Relaxed structures: In3P2Sb

In In3P2Sb, one In atom in 18 (site 1 of 6) was replaced by Ga or Sn. All runs used one cell of 36 atoms, in which the atoms and the lattice relaxed.

In3P2Sb (Cm), relaxed in r2SCAN:
{"group": "Cm", "cell": {"a": 14.385, "b": 4.318, "c": 12.278, "beta": 115.24}, "sites": [["In", "2a", 0.0111, 0, 0.9999], ["In", "2a", 0.1593, 0.5, 0.8361], ["In", "2a", 0.162, 0.5, 0.3338], ["In", "2a", 0.3319, 0, 0.1868], ["In", "2a", 0.3457, 0, 0.6605], ["In", "2a", 0.4897, 0.5, 0.4854], ["P", "2a", 0.1646, 0, 0.2145], ["P", "2a", 0.3327, 0.5, 0.5342], ["P", "2a", 0.4996, 0, 0.376], ["P", "2a", 0.4997, 0, 0.8747], ["Sb", "2a", 0.1669, 0, 0.6997], ["Sb", "2a", 0.3367, 0.5, 0.0484]]}

In3P2Sb (Cm), relaxed in PBEsol:
{"group": "Cm", "cell": {"a": 14.308, "b": 4.293, "c": 12.213, "beta": 115.24}, "sites": [["In", "2a", 0.0113, 0, 0.9999], ["In", "2a", 0.1592, 0.5, 0.8362], ["In", "2a", 0.1619, 0.5, 0.3337], ["In", "2a", 0.332, 0, 0.1871], ["In", "2a", 0.3459, 0, 0.6604], ["In", "2a", 0.4895, 0.5, 0.4853], ["P", "2a", 0.1646, 0, 0.2145], ["P", "2a", 0.3325, 0.5, 0.5341], ["P", "2a", 0.4994, 0, 0.8747], ["P", "2a", 0.4998, 0, 0.3762], ["Sb", "2a", 0.167, 0, 0.6996], ["Sb", "2a", 0.3368, 0.5, 0.0484]]}

Ga substituting for In (site 1 of 6) in In3P2Sb (Cm), 1 in 18, relaxed in r2SCAN:
36
Lattice="7.1714 -6.4477 -0.0017 7.1714 6.4477 -0.0017 -5.2181 0 11.0568" pbc="T T T"
In 7.338 -2.181 0
Ga 0.162 0 0.003
In 7.338 2.181 0
Sb 4.584 -2.15 0.528
Sb 11.886 0 0.504
Sb 4.584 2.15 0.528
In 10.988 -2.125 2.041
In 3.754 0 2.04
In 10.988 2.125 2.041
P 1.187 0 2.244
P 8.438 -2.14 2.362
P 8.438 2.14 2.362
In 7.758 -4.307 3.657
In 7.74 0 3.684
In 7.758 4.307 3.657
P 5.18 0 4.141
P 5.211 -4.301 4.152
P 5.211 4.301 4.152
In 4.484 -2.152 5.359
In 11.658 0 5.368
In 4.484 2.152 5.359
P 1.978 -2.158 5.906
P 9.141 0 5.91
P 1.978 2.158 5.906
In 1.492 -4.313 7.338
In 1.54 0 7.308
In 1.492 4.313 7.338
Sb 5.884 -2.17 7.747
Sb -1.237 0 7.732
Sb 5.884 2.17 7.747
In 5.057 -4.331 9.26
In 5.127 0 9.264
In 5.057 4.331 9.26
P 2.568 -4.417 9.747
P 2.628 0 9.687
P 2.568 4.417 9.747

Ga substituting for In (site 1 of 6) in In3P2Sb (Cm), 1 in 18, relaxed in PBEsol:
36
Lattice="7.1342 -6.4126 -0.0018 7.1342 6.4126 -0.0018 -5.1913 0 11" pbc="T T T"
In 7.304 -2.169 -0.001
Ga 0.167 0 0.003
In 7.304 2.169 -0.001
Sb 4.562 -2.138 0.524
Sb 11.828 0 0.502
Sb 4.562 2.138 0.524
In 10.929 -2.113 2.032
In 3.733 0 2.033
In 10.929 2.113 2.032
P 1.18 0 2.235
P 8.393 -2.128 2.35
P 8.393 2.128 2.35
In 7.718 -4.284 3.638
In 7.718 4.284 3.638
In 7.698 0 3.664
P 5.185 -4.278 4.132
P 5.155 0 4.121
P 5.185 4.278 4.132
In 4.458 -2.141 5.33
In 11.594 0 5.34
In 4.458 2.141 5.33
P 1.965 -2.146 5.875
P 9.09 0 5.879
P 1.965 2.146 5.875
In 1.487 -4.289 7.3
In 1.538 0 7.27
In 1.487 4.289 7.3
Sb 5.855 -2.159 7.706
Sb -1.227 0 7.69
Sb 5.855 2.159 7.706
In 5.029 -4.309 9.212
In 5.101 0 9.219
In 5.029 4.309 9.212
P 2.612 0 9.637
P 2.551 -4.391 9.694
P 2.551 4.391 9.694

Sn substituting for In (site 1 of 6) in In3P2Sb (Cm), 1 in 18, relaxed in r2SCAN:
36
Lattice="7.1802 -6.5291 0.0044 7.1802 6.5291 0.0044 -5.2152 0 11.0977" pbc="T T T"
In 7.339 -2.152 0.01
In 7.339 2.152 0.01
Sb 4.577 -2.175 0.547
Sb 4.577 2.175 0.547
Sb 11.746 0 0.555
In 3.806 -4.336 2.08
In 3.803 0 2.063
In 3.806 4.336 2.08
P 8.429 -2.167 2.391
P 1.24 0 2.411
P 8.429 2.167 2.391
In 7.759 -4.331 3.713
In 7.765 0 3.71
In 7.759 4.331 3.713
P 5.209 -4.351 4.191
P 5.206 0 4.181
P 5.209 4.351 4.191
In 4.5 -2.172 5.388
In 11.686 0 5.395
In 4.5 2.172 5.388
P 1.987 -2.172 5.931
P 9.172 0 5.936
P 1.987 2.172 5.931
In 1.517 -4.349 7.31
In 1.52 0 7.331
In 1.517 4.349 7.31
Sb 5.924 -2.183 7.774
Sb -1.257 0 7.775
Sb 5.924 2.183 7.774
In 5.121 0 9.25
In 5.12 -4.356 9.275
In 5.12 4.356 9.275
P 2.609 -4.323 9.708
P 2.623 0 9.713
P 2.609 4.323 9.708
Sn -5.044 0 11.088

Sn substituting for In (site 1 of 6) in In3P2Sb (Cm), 1 in 18, relaxed in PBEsol:
36
Lattice="7.1467 -6.4869 0.0062 7.1467 6.4869 0.0062 -5.188 0 11.0436" pbc="T T T"
In 7.312 -2.143 0.017
In 7.312 2.143 0.017
Sb 4.561 -2.162 0.542
Sb 4.561 2.162 0.542
Sb 11.68 0 0.551
In 3.789 -4.306 2.076
In 3.788 0 2.055
In 3.789 4.306 2.076
P 8.392 -2.153 2.383
P 1.236 0 2.393
P 8.392 2.153 2.383
In 7.726 -4.303 3.699
In 7.727 0 3.695
In 7.726 4.303 3.699
P 5.19 -4.323 4.173
P 5.184 0 4.163
P 5.19 4.323 4.173
In 4.478 -2.159 5.361
In 11.629 0 5.37
In 4.478 2.159 5.361
P 1.978 -2.159 5.904
P 9.127 0 5.906
P 1.978 2.159 5.904
In 1.512 -4.325 7.276
In 1.523 0 7.297
In 1.512 4.325 7.276
Sb 5.898 -2.174 7.736
Sb -1.241 0 7.729
Sb 5.898 2.174 7.736
In 5.097 -4.335 9.235
In 5.093 0 9.2
In 5.097 4.335 9.235
P 2.596 -4.307 9.664
P 2.607 0 9.67
P 2.596 4.307 9.664
Sn -5.03 0 11.043
